Relaxed structures: PdAu4Sn

Biaxial strain was applied to PdAu4Sn in the (010) plane. Positive strain is tensile. Indices refer to the conventional cell of the ordered crystal (C2/m). The atoms and the rest of the lattice relaxed, so that the only stress is the imposed one.

PdAu4Sn (C2/m), relaxed in PBEsol (our DFT code):
{"group": "C2/m", "cell": {"a": 9.481, "b": 4.169, "c": 5.63, "beta": 110.62}, "sites": [["Au", "4i", 0.1657, 0.5, 0.3286], ["Au", "4i", 0.167, 0.5, 0.8374], ["Pd", "2a", 0, 0, 0], ["Sn", "2c", 0, 0, 0.5]]}

PdAu4Sn (C2/m), relaxed in BEEF-vdW (VASP):
{"group": "C2/m", "cell": {"a": 9.744, "b": 4.283, "c": 5.801, "beta": 109.83}, "sites": [["Au", "4i", 0.1648, 0.5, 0.3275], ["Au", "4i", 0.168, 0.5, 0.8376], ["Pd", "2a", 0, 0, 0], ["Sn", "2c", 0, 0, 0.5]]}

PdAu4Sn (C2/m), relaxed in r2SCAN+SOC (our DFT code):
{"group": "C2/m", "cell": {"a": 9.622, "b": 4.172, "c": 5.649, "beta": 110.4}, "sites": [["Au", "4i", 0.1663, 0.5, 0.3297], ["Au", "4i", 0.1664, 0.5, 0.8377], ["Pd", "2a", 0, 0, 0], ["Sn", "2c", 0, 0, 0.5]]}

PdAu4Sn (C2/m), relaxed in HSE06 (our DFT code):
{"group": "C2/m", "cell": {"a": 9.486, "b": 4.279, "c": 5.663, "beta": 111.67}, "sites": [["Au", "4i", 0.1659, 0.5, 0.8354], ["Au", "4i", 0.1673, 0.5, 0.3287], ["Pd", "2a", 0, 0, 0], ["Sn", "2c", 0, 0, 0.5]]}

PdAu4Sn (C2/m), relaxed in LDA (SIESTA):
{"group": "C2/m", "cell": {"a": 9.45, "b": 4.306, "c": 5.577, "beta": 115.1}, "sites": [["Au", "4i", 0.1612, 0.5, 0.3208], ["Au", "4i", 0.1724, 0.5, 0.8344], ["Pd", "2a", 0, 0, 0], ["Sn", "2c", 0, 0, 0.5]]}

PdAu4Sn (C2/m), +0.75% biaxial strain in the (010) plane, relaxed in r2SCAN (our DFT code):
{"group": "C2/m", "cell": {"a": 9.702, "b": 4.136, "c": 5.704, "beta": 110.12}, "sites": [["Au", "4i", 0.1659, 0.5, 0.3291], ["Au", "4i", 0.1661, 0.5, 0.8379], ["Pd", "2a", 0, 0, 0], ["Sn", "2c", 0, 0, 0.5]]}

PdAu4Sn (C2/m), +0.75% biaxial strain in the (010) plane, relaxed in PBEsol (our DFT code):
{"group": "C2/m", "cell": {"a": 9.552, "b": 4.119, "c": 5.672, "beta": 110.56}, "sites": [["Au", "4i", 0.1659, 0.5, 0.3286], ["Au", "4i", 0.1666, 0.5, 0.8378], ["Pd", "2a", 0, 0, 0], ["Sn", "2c", 0, 0, 0.5]]}

PdAu4Sn (C2/m), +0.75% biaxial strain in the (010) plane, relaxed in BEEF-vdW (VASP):
{"group": "C2/m", "cell": {"a": 9.831, "b": 4.232, "c": 5.845, "beta": 109.93}, "sites": [["Au", "4i", 0.1649, 0.5, 0.3274], ["Au", "4i", 0.1676, 0.5, 0.838], ["Pd", "2a", 0, 0, 0], ["Sn", "2c", 0, 0, 0.5]]}

PdAu4Sn (C2/m), +0.75% biaxial strain in the (010) plane, relaxed in HSE06 (our DFT code):
{"group": "C2/m", "cell": {"a": 9.555, "b": 4.23, "c": 5.703, "beta": 111.69}, "sites": [["Au", "4i", 0.1656, 0.5, 0.8359], ["Au", "4i", 0.1674, 0.5, 0.3287], ["Pd", "2a", 0, 0, 0], ["Sn", "2c", 0, 0, 0.5]]}

PdAu4Sn (C2/m), +0.75% biaxial strain in the (010) plane, relaxed in LDA (SIESTA):
{"group": "C2/m", "cell": {"a": 9.524, "b": 4.267, "c": 5.618, "beta": 115.32}, "sites": [["Au", "4i", 0.1617, 0.5, 0.3215], ["Au", "4i", 0.1719, 0.5, 0.835], ["Pd", "2a", 0, 0, 0], ["Sn", "2c", 0, 0, 0.5]]}

PdAu4Sn (C2/m), +1.5% biaxial strain in the (010) plane, relaxed in r2SCAN (our DFT code):
{"group": "C2/m", "cell": {"a": 9.774, "b": 4.088, "c": 5.747, "beta": 110.12}, "sites": [["Au", "4i", 0.1658, 0.5, 0.8382], ["Au", "4i", 0.1659, 0.5, 0.3289], ["Pd", "2a", 0, 0, 0], ["Sn", "2c", 0, 0, 0.5]]}

PdAu4Sn (C2/m), +1.5% biaxial strain in the (010) plane, relaxed in PBEsol (our DFT code):
{"group": "C2/m", "cell": {"a": 9.623, "b": 4.068, "c": 5.714, "beta": 110.56}, "sites": [["Au", "4i", 0.166, 0.5, 0.3285], ["Au", "4i", 0.1663, 0.5, 0.8381], ["Pd", "2a", 0, 0, 0], ["Sn", "2c", 0, 0, 0.5]]}

PdAu4Sn (C2/m), +1.5% biaxial strain in the (010) plane, relaxed in BEEF-vdW (VASP):
{"group": "C2/m", "cell": {"a": 9.904, "b": 4.184, "c": 5.888, "beta": 109.93}, "sites": [["Au", "4i", 0.1651, 0.5, 0.3272], ["Au", "4i", 0.1672, 0.5, 0.8383], ["Pd", "2a", 0, 0, 0], ["Sn", "2c", 0, 0, 0.5]]}

PdAu4Sn (C2/m), +1.5% biaxial strain in the (010) plane, relaxed in HSE06 (our DFT code):
{"group": "C2/m", "cell": {"a": 9.626, "b": 4.185, "c": 5.746, "beta": 111.69}, "sites": [["Au", "4i", 0.1653, 0.5, 0.8363], ["Au", "4i", 0.1673, 0.5, 0.3286], ["Pd", "2a", 0, 0, 0], ["Sn", "2c", 0, 0, 0.5]]}

PdAu4Sn (C2/m), +1.5% biaxial strain in the (010) plane, relaxed in LDA (SIESTA):
{"group": "C2/m", "cell": {"a": 9.595, "b": 4.22, "c": 5.66, "beta": 115.32}, "sites": [["Au", "4i", 0.1623, 0.5, 0.3225], ["Au", "4i", 0.1712, 0.5, 0.8358], ["Pd", "2a", 0, 0, 0], ["Sn", "2c", 0, 0, 0.5]]}

PdAu4Sn (C2/m), +2.25% biaxial strain in the (010) plane, relaxed in r2SCAN (our DFT code):
{"group": "C2/m", "cell": {"a": 9.847, "b": 4.037, "c": 5.789, "beta": 110.12}, "sites": [["Au", "4i", 0.1656, 0.5, 0.8385], ["Au", "4i", 0.166, 0.5, 0.3286], ["Pd", "2a", 0, 0, 0], ["Sn", "2c", 0, 0, 0.5]]}

PdAu4Sn (C2/m), +2.25% biaxial strain in the (010) plane, relaxed in PBEsol (our DFT code):
{"group": "C2/m", "cell": {"a": 9.694, "b": 4.018, "c": 5.756, "beta": 110.56}, "sites": [["Au", "4i", 0.1659, 0.5, 0.8384], ["Au", "4i", 0.1662, 0.5, 0.3282], ["Pd", "2a", 0, 0, 0], ["Sn", "2c", 0, 0, 0.5]]}

PdAu4Sn (C2/m), +2.25% biaxial strain in the (010) plane, relaxed in BEEF-vdW (VASP):
{"group": "C2/m", "cell": {"a": 9.978, "b": 4.133, "c": 5.932, "beta": 109.93}, "sites": [["Au", "4i", 0.1653, 0.5, 0.3269], ["Au", "4i", 0.1668, 0.5, 0.8386], ["Pd", "2a", 0, 0, 0], ["Sn", "2c", 0, 0, 0.5]]}

PdAu4Sn (C2/m), +2.25% biaxial strain in the (010) plane, relaxed in r2SCAN+SOC (our DFT code):
{"group": "C2/m", "cell": {"a": 9.834, "b": 4.024, "c": 5.776, "beta": 110.3}, "sites": [["Au", "4i", 0.1656, 0.5, 0.8386], ["Au", "4i", 0.1664, 0.5, 0.3291], ["Pd", "2a", 0, 0, 0], ["Sn", "2c", 0, 0, 0.5]]}

PdAu4Sn (C2/m), +2.25% biaxial strain in the (010) plane, relaxed in HSE06 (our DFT code):
{"group": "C2/m", "cell": {"a": 9.697, "b": 4.14, "c": 5.788, "beta": 111.69}, "sites": [["Au", "4i", 0.1652, 0.5, 0.8368], ["Au", "4i", 0.1673, 0.5, 0.3284], ["Pd", "2a", 0, 0, 0], ["Sn", "2c", 0, 0, 0.5]]}

PdAu4Sn (C2/m), +2.25% biaxial strain in the (010) plane, relaxed in LDA (SIESTA):
{"group": "C2/m", "cell": {"a": 9.666, "b": 4.172, "c": 5.702, "beta": 115.32}, "sites": [["Au", "4i", 0.1628, 0.5, 0.3232], ["Au", "4i", 0.1704, 0.5, 0.8366], ["Pd", "2a", 0, 0, 0], ["Sn", "2c", 0, 0, 0.5]]}

PdAu4Sn (C2/m), +2.25% biaxial strain in the (010) plane, other dimensions held, relaxed in r2SCAN (our DFT code):
{"group": "C2/m", "cell": {"a": 9.847, "b": 4.184, "c": 5.789, "beta": 110.12}, "sites": [["Au", "4i", 0.1657, 0.5, 0.3284], ["Au", "4i", 0.1665, 0.5, 0.8389], ["Pd", "2a", 0, 0, 0], ["Sn", "2c", 0, 0, 0.5]]}

PdAu4Sn (C2/m), +2.25% biaxial strain in the (010) plane, other dimensions held, relaxed in PBEsol (our DFT code):
{"group": "P-1", "cell": {"a": 4.169, "b": 5.276, "c": 5.756, "alpha": 108.82, "beta": 90.01, "gamma": 113.27}, "sites": [["Au", "2i", 0.3329, 0.6658, 0.1611], ["Au", "2i", 0.3342, 0.6684, 0.6721], ["Pd", "1a", 0, 0, 0], ["Sn", "1b", 0, 0, 0.5]]}

PdAu4Sn (C2/m), +2.25% biaxial strain in the (010) plane, other dimensions held, relaxed in BEEF-vdW (VASP):
{"group": "C2/m", "cell": {"a": 9.978, "b": 4.279, "c": 5.932, "beta": 109.93}, "sites": [["Au", "4i", 0.1646, 0.5, 0.3265], ["Au", "4i", 0.1683, 0.5, 0.8389], ["Pd", "2a", 0, 0, 0], ["Sn", "2c", 0, 0, 0.5]]}

PdAu4Sn (C2/m), +2.25% biaxial strain in the (010) plane, other dimensions held, relaxed in HSE06 (our DFT code):
{"group": "C2/m", "cell": {"a": 9.697, "b": 4.281, "c": 5.788, "beta": 111.69}, "sites": [["Au", "4i", 0.166, 0.5, 0.8367], ["Au", "4i", 0.1674, 0.5, 0.3282], ["Pd", "2a", 0, 0, 0], ["Sn", "2c", 0, 0, 0.5]]}

PdAu4Sn (C2/m), +2.25% biaxial strain in the (010) plane, other dimensions held, relaxed in LDA (SIESTA):
{"group": "C2/m", "cell": {"a": 9.666, "b": 4.312, "c": 5.702, "beta": 115.32}, "sites": [["Au", "4i", 0.1609, 0.5, 0.3192], ["Au", "4i", 0.1732, 0.5, 0.8347], ["Pd", "2a", 0, 0, 0], ["Sn", "2c", 0, 0, 0.5]]}
